Relaxed structures: CoCu

Films of CoCu with (11-20) faces were cut to different thicknesses. Each has the bulk's composition, and bare surfaces. Indices refer to the conventional cell of the ordered crystal (R-3m). On the cubic axes of the simpler crystal in which Co and Cu aren't told apart, (11-20) is of the type {110}. The in-plane lattice was held at the bulk's, and all atoms relaxed.

The (11-20) surface of CoCu (R-3m), 6.1 Å film, spin-polarized, relaxed in PBEsol (VASP):
10
Lattice="4.3829 -0.0035 0 -1.3785 4.0333 0 0 0 17.9138" pbc="T T F"
Cu 2.191 -0.002 6.505
Co -0.689 2.017 6.682
Co 0 0 7.715
Cu 1.502 2.015 7.669
Cu 2.191 -0.002 8.957
Co -0.689 2.017 8.957
Co 0 0 10.199
Cu 1.502 2.015 10.245
Co -0.689 2.017 11.232
Cu 2.191 -0.002 11.409
